Crystal record: In8P3NAs4 (R3m)

This crystal was built from In2PAs (R3m; itself made from InP by substitution) by replacing 25% of the P by N in an ordered pattern.

The DFT code relaxed the cell in PBEsol, with the DFT code's soft PAW datasets, plane waves to 420 eV, Gaussian smearing of 0.1 eV. A copy was also relaxed with the machine-learned potential PET-OMAD-S.

Computing times, on virtual CPUs of a shared Intel Xeon (Granite Rapids) server
Method | k-points | One run
PBEsol | 5×5×5 | 3.7 min on 2 CPUs
r2SCAN | 5×5×5 | 3 min on 1 CPU
PET-OMAD-S | n/a | under 1 s on 1 CPU
One run is the wall time to compute the 16-atom cell from scratch, at fixed geometry with those k-points, plus any analysis of its bands, orbitals and charges, which differs between methods.

The formation energy's elemental references include orthorhombic P.

The crystal is trigonal (R3m). Its primitive cell in POSCAR format:
In8P3NAs4
1.0
-4.1434 7.1765 0
-8.2867 0 0
4.1434 -2.3922 6.8043
N P As In
1 3 4 8
Direct
0.1251 0.1251 0.3753
0.1236 0.6271 0.3778
0.6271 0.1236 0.3778
0.6271 0.6271 0.3778
0.6243 0.6243 0.8728
0.6278 0.1214 0.8707
0.1214 0.6278 0.8707
0.1214 0.1214 0.8707
0.0148 0.0148 0.0443
0.0058 0.5016 0.0089
0.5016 0.0058 0.0089
0.5016 0.5016 0.0089
0.4968 0.4968 0.4904
0.4627 0.0095 0.4817
0.0095 0.4627 0.4817
0.0095 0.0095 0.4817

At 0 K, PET-OMAD-S finds no imaginary vibration at the zone centre. Its PBEsol energy of mixing from In2PAs and In2NAs in the R3m structure is +17 meV/atom.

Formation energy (eV/atom): PBEsol gives −0.098, PET-OMAD-S gives −0.105
Volume per atom (Å³): PBEsol gives 25.29, PET-OMAD-S gives 25.35
Bulk modulus (GPa): PET-OMAD-S gives 61

It has no band gap in PBEsol.